Relaxed structures: MgTe

Biaxial strain was applied to MgTe in the (0001) plane. Positive strain is tensile. The atoms and the rest of the lattice relaxed, so that the only stress is the imposed one.

MgTe (P63mc), relaxed in PBEsol+D3(BJ) (VASP):
{"group": "P6_3mc", "cell": {"a": 4.504, "c": 7.328}, "sites": [["Mg", "2b", "1/3", "2/3", 0.9967], ["Te", "2b", "1/3", "2/3", 0.3733]]}

MgTe (P63mc), relaxed in LAK (VASP):
{"group": "P6_3mc", "cell": {"a": 4.609, "c": 7.54}, "sites": [["Mg", "2b", "1/3", "2/3", 0.9975], ["Te", "2b", "1/3", "2/3", 0.3725]]}

MgTe (P63mc), relaxed in B1WC (VASP):
{"group": "P6_3mc", "cell": {"a": 4.549, "c": 7.375}, "sites": [["Mg", "2b", "1/3", "2/3", 0.9963], ["Te", "2b", "1/3", "2/3", 0.3737]]}

MgTe (P63mc), -1.5% biaxial strain in the (0001) plane, relaxed in PBEsol+D3(BJ) (VASP):
{"group": "P6_3mc", "cell": {"a": 4.436, "c": 7.436}, "sites": [["Mg", "2b", "1/3", "2/3", 0], ["Te", "2b", "1/3", "2/3", 0.37]]}

MgTe (P63mc), -1.5% biaxial strain in the (0001) plane, relaxed in LAK (VASP):
{"group": "P6_3mc", "cell": {"a": 4.539, "c": 7.622}, "sites": [["Mg", "2b", "1/3", "2/3", 0.9998], ["Te", "2b", "1/3", "2/3", 0.3702]]}

MgTe (P63mc), -1.5% biaxial strain in the (0001) plane, relaxed in B1WC (VASP):
{"group": "P6_3mc", "cell": {"a": 4.481, "c": 7.477}, "sites": [["Mg", "2b", "1/3", "2/3", 0.9993], ["Te", "2b", "1/3", "2/3", 0.3707]]}

MgTe (P63mc), -1.5% biaxial strain in the (0001) plane, relaxed in LDA (SIESTA):
{"group": "P6_3mc", "cell": {"a": 4.473, "c": 7.476}, "sites": [["Mg", "2b", "1/3", "2/3", 0.9994], ["Te", "2b", "1/3", "2/3", 0.3706]]}

MgTe (P63mc), +1.5% biaxial strain in the (0001) plane, relaxed in PBEsol+D3(BJ) (VASP):
{"group": "P6_3mc", "cell": {"a": 4.572, "c": 7.212}, "sites": [["Mg", "2b", "1/3", "2/3", 0.9932], ["Te", "2b", "1/3", "2/3", 0.3768]]}

MgTe (P63mc), +1.5% biaxial strain in the (0001) plane, relaxed in LAK (VASP):
{"group": "P6_3mc", "cell": {"a": 4.678, "c": 7.461}, "sites": [["Mg", "2b", "1/3", "2/3", 0.9952], ["Te", "2b", "1/3", "2/3", 0.3748]]}

MgTe (P63mc), +1.5% biaxial strain in the (0001) plane, relaxed in B1WC (VASP):
{"group": "P6_3mc", "cell": {"a": 4.618, "c": 7.271}, "sites": [["Mg", "2b", "1/3", "2/3", 0.9933], ["Te", "2b", "1/3", "2/3", 0.3767]]}

MgTe (P63mc), +1.5% biaxial strain in the (0001) plane, relaxed in LDA (SIESTA):
{"group": "P6_3mc", "cell": {"a": 4.61, "c": 7.265}, "sites": [["Mg", "2b", "1/3", "2/3", 0.9933], ["Te", "2b", "1/3", "2/3", 0.3767]]}

MgTe (P63mc), +3% biaxial strain in the (0001) plane, relaxed in r2SCAN (VASP):
{"group": "P6_3mc", "cell": {"a": 4.71, "c": 7.269}, "sites": [["Mg", "2b", "1/3", "2/3", 0.9917], ["Te", "2b", "1/3", "2/3", 0.3783]]}

MgTe (P63mc), +3% biaxial strain in the (0001) plane, relaxed in PBEsol (Quantum ESPRESSO):
{"group": "P6_3mc", "cell": {"a": 4.697, "c": 7.201}, "sites": [["Mg", "2b", "1/3", "2/3", 0.9905], ["Te", "2b", "1/3", "2/3", 0.3795]]}

MgTe (P63mc), +3% biaxial strain in the (0001) plane, relaxed in PBEsol+D3(BJ) (VASP):
{"group": "P6_3mc", "cell": {"a": 4.639, "c": 7.09}, "sites": [["Mg", "2b", "1/3", "2/3", 0.9895], ["Te", "2b", "1/3", "2/3", 0.3805]]}

MgTe (P63mc), +3% biaxial strain in the (0001) plane, relaxed in LAK (VASP):
{"group": "P6_3mc", "cell": {"a": 4.747, "c": 7.383}, "sites": [["Mg", "2b", "1/3", "2/3", 0.993], ["Te", "2b", "1/3", "2/3", 0.377]]}

MgTe (P63mc), +3% biaxial strain in the (0001) plane, relaxed in HSE06 (VASP):
{"group": "P6_3mc", "cell": {"a": 4.71, "c": 7.252}, "sites": [["Mg", "2b", "1/3", "2/3", 0.9914], ["Te", "2b", "1/3", "2/3", 0.3786]]}

MgTe (P63mc), +3% biaxial strain in the (0001) plane, relaxed in B1WC (VASP):
{"group": "P6_3mc", "cell": {"a": 4.686, "c": 7.161}, "sites": [["Mg", "2b", "1/3", "2/3", 0.99], ["Te", "2b", "1/3", "2/3", 0.38]]}

MgTe (P63mc), +3% biaxial strain in the (0001) plane, relaxed in LDA (SIESTA):
{"group": "P6_3mc", "cell": {"a": 4.678, "c": 7.154}, "sites": [["Mg", "2b", "1/3", "2/3", 0.99], ["Te", "2b", "1/3", "2/3", 0.38]]}

MgTe (P63mc), +3% biaxial strain in the (0001) plane, other dimensions held, relaxed in r2SCAN (VASP):
{"group": "P6_3mc", "cell": {"a": 4.71, "c": 7.451}, "sites": [["Mg", "2b", "1/3", "2/3", 0.9944], ["Te", "2b", "1/3", "2/3", 0.3756]]}

MgTe (P63mc), +3% biaxial strain in the (0001) plane, other dimensions held, relaxed in PBEsol (Quantum ESPRESSO):
{"group": "P6_3mc", "cell": {"a": 4.697, "c": 7.414}, "sites": [["Mg", "2b", "1/3", "2/3", 0.9939], ["Te", "2b", "1/3", "2/3", 0.3761]]}

MgTe (P63mc), +3% biaxial strain in the (0001) plane, other dimensions held, relaxed in PBEsol+D3(BJ) (VASP):
{"group": "P6_3mc", "cell": {"a": 4.639, "c": 7.327}, "sites": [["Mg", "2b", "1/3", "2/3", 0.9937], ["Te", "2b", "1/3", "2/3", 0.3763]]}

MgTe (P63mc), +3% biaxial strain in the (0001) plane, other dimensions held, relaxed in LAK (VASP):
{"group": "P6_3mc", "cell": {"a": 4.747, "c": 7.54}, "sites": [["Mg", "2b", "1/3", "2/3", 0.9951], ["Te", "2b", "1/3", "2/3", 0.3749]]}

MgTe (P63mc), +3% biaxial strain in the (0001) plane, other dimensions held, relaxed in HSE06 (VASP):
{"group": "P6_3mc", "cell": {"a": 4.71, "c": 7.439}, "sites": [["Mg", "2b", "1/3", "2/3", 0.9942], ["Te", "2b", "1/3", "2/3", 0.3758]]}

MgTe (P63mc), +3% biaxial strain in the (0001) plane, other dimensions held, relaxed in B1WC (VASP):
{"group": "P6_3mc", "cell": {"a": 4.686, "c": 7.375}, "sites": [["Mg", "2b", "1/3", "2/3", 0.9936], ["Te", "2b", "1/3", "2/3", 0.3764]]}

MgTe (P63mc), +3% biaxial strain in the (0001) plane, other dimensions held, relaxed in LDA (SIESTA):
{"group": "P6_3mc", "cell": {"a": 4.678, "c": 7.373}, "sites": [["Mg", "2b", "1/3", "2/3", 0.9937], ["Te", "2b", "1/3", "2/3", 0.3763]]}
